Relaxed structures: Ta3Nb4C3N4

The amount of S in Ta3Nb4C3N4 was varied, by putting it in place of one N atom (site 3 of 4) in cells of 42 and 14 atoms. In each cell the atoms and the lattice relaxed.

Ta3Nb4C3N4 (P3m1), relaxed in PBEsol (VASP):
{"group": "P3m1", "cell": {"a": 2.971, "c": 19.956}, "sites": [["C", "1b", "1/3", "2/3", 0.2859], ["C", "1b", "1/3", "2/3", 0.572], ["C", "1b", "1/3", "2/3", 0.9995], ["N", "1b", "1/3", "2/3", 0.1426], ["N", "1b", "1/3", "2/3", 0.4287], ["N", "1b", "1/3", "2/3", 0.7159], ["N", "1b", "1/3", "2/3", 0.8554], ["Nb", "1c", "2/3", "1/3", 0.5011], ["Nb", "1c", "2/3", "1/3", 0.6426], ["Nb", "1c", "2/3", "1/3", 0.7856], ["Nb", "1c", "2/3", "1/3", 0.9286], ["Ta", "1c", "2/3", "1/3", 0.0703], ["Ta", "1c", "2/3", "1/3", 0.2151], ["Ta", "1c", "2/3", "1/3", 0.3568]]}

Ta3Nb4C3N4 (P3m1), relaxed in LDA (Quantum ESPRESSO):
{"group": "P3m1", "cell": {"a": 2.953, "c": 19.836}, "sites": [["C", "1b", "1/3", "2/3", 0.2858], ["C", "1b", "1/3", "2/3", 0.5719], ["C", "1b", "1/3", "2/3", 0.9998], ["N", "1b", "1/3", "2/3", 0.1427], ["N", "1b", "1/3", "2/3", 0.4284], ["N", "1b", "1/3", "2/3", 0.7159], ["N", "1b", "1/3", "2/3", 0.8555], ["Nb", "1c", "2/3", "1/3", 0.5008], ["Nb", "1c", "2/3", "1/3", 0.6426], ["Nb", "1c", "2/3", "1/3", 0.7857], ["Nb", "1c", "2/3", "1/3", 0.9287], ["Ta", "1c", "2/3", "1/3", 0.0705], ["Ta", "1c", "2/3", "1/3", 0.2151], ["Ta", "1c", "2/3", "1/3", 0.3567]]}

S substituting for N (site 3 of 4) in Ta3Nb4C3N4 (P3m1), 8.33% S, relaxed in r2SCAN (VASP):
{"group": "P31m", "cell": {"a": 5.213, "c": 20.234}, "sites": [["C", "1a", 0, 0, 0.4308], ["C", "1a", 0, 0, 0.715], ["C", "1a", 0, 0, 0.998], ["C", "2b", "1/3", "2/3", 0.4321], ["C", "2b", "1/3", "2/3", 0.715], ["C", "2b", "1/3", "2/3", 0.998], ["N", "1a", 0, 0, 0.1411], ["N", "1a", 0, 0, 0.5738], ["N", "1a", 0, 0, 0.8566], ["N", "2b", "1/3", "2/3", 0.1409], ["N", "2b", "1/3", "2/3", 0.2828], ["N", "2b", "1/3", "2/3", 0.5739], ["N", "2b", "1/3", "2/3", 0.8566], ["Nb", "3c", 0, 0.6492, 0.2104], ["Nb", "3c", 0, 0.6514, 0.3618], ["Nb", "3c", 0, 0.6674, 0.5019], ["Nb", "3c", 0, 0.6678, 0.0681], ["S", "1a", 0, 0, 0.285], ["Ta", "3c", 0, 0.6666, 0.9284], ["Ta", "3c", 0, 0.6666, 0.6451], ["Ta", "3c", 0, 0.6667, 0.7847]]}

S substituting for N (site 3 of 4) in Ta3Nb4C3N4 (P3m1), 8.33% S, relaxed in PBEsol (VASP):
{"group": "P31m", "cell": {"a": 5.176, "c": 20.12}, "sites": [["C", "1a", 0, 0, 0.4304], ["C", "1a", 0, 0, 0.7149], ["C", "1a", 0, 0, 0.9983], ["C", "2b", "1/3", "2/3", 0.432], ["C", "2b", "1/3", "2/3", 0.7149], ["C", "2b", "1/3", "2/3", 0.9984], ["N", "1a", 0, 0, 0.1415], ["N", "1a", 0, 0, 0.5734], ["N", "1a", 0, 0, 0.8567], ["N", "2b", "1/3", "2/3", 0.1409], ["N", "2b", "1/3", "2/3", 0.283], ["N", "2b", "1/3", "2/3", 0.5735], ["N", "2b", "1/3", "2/3", 0.8567], ["Nb", "3c", 0, 0.6493, 0.2105], ["Nb", "3c", 0, 0.6509, 0.3614], ["Nb", "3c", 0, 0.6674, 0.5019], ["Nb", "3c", 0, 0.6677, 0.0686], ["S", "1a", 0, 0, 0.2851], ["Ta", "3c", 0, 0.6666, 0.9283], ["Ta", "3c", 0, 0.6666, 0.6447], ["Ta", "3c", 0, "2/3", 0.7849]]}

S substituting for N (site 3 of 4) in Ta3Nb4C3N4 (P3m1), 25% S, relaxed in r2SCAN (VASP):
14
Lattice="3.0293 0 0 -1.5147 2.6235 0 0 0 20.7038" pbc="T T T"
C 0 1.749 0.144
Ta 1.515 0.874 1.555
N 0 1.749 3.001
Ta 1.515 0.874 4.458
C 0 1.749 5.867
Ta 1.515 0.874 7.279
N 0 1.749 8.723
Nb 1.515 0.874 10.167
C 0 1.749 11.605
Nb 1.515 0.874 13.007
S 0 1.749 14.826
Nb 1.515 0.874 16.561
N 0 1.749 17.947
Nb 1.515 0.874 19.436

S substituting for N (site 3 of 4) in Ta3Nb4C3N4 (P3m1), 25% S, relaxed in PBEsol (VASP):
14
Lattice="3.0067 0 0 -1.5033 2.6039 0 0 0 20.5764" pbc="T T T"
C 0 1.736 0.134
Ta 1.503 0.868 1.544
N 0 1.736 2.98
Ta 1.503 0.868 4.425
C 0 1.736 5.833
Ta 1.503 0.868 7.243
N 0 1.736 8.679
Nb 1.503 0.868 10.107
C 0 1.736 11.538
Nb 1.503 0.868 12.94
S 0 1.736 14.728
Nb 1.503 0.868 16.453
N 0 1.736 17.839
Nb 1.503 0.868 19.302

S substituting for N (site 3 of 4) in Ta3Nb4C3N4 (P3m1), 25% S, relaxed in LDA (Quantum ESPRESSO):
14
Lattice="2.9886 0 0 -1.4943 2.5882 0 0 0 20.4511" pbc="T T T"
C 0 1.725 0.14
Ta 1.494 0.863 1.54
N 0 1.725 2.964
Ta 1.494 0.863 4.396
C 0 1.725 5.796
Ta 1.494 0.863 7.197
N 0 1.725 8.62
Nb 1.494 0.863 10.04
C 0 1.725 11.464
Nb 1.494 0.863 12.861
S 0 1.725 14.637
Nb 1.494 0.863 16.355
N 0 1.725 17.736
Nb 1.494 0.863 19.188
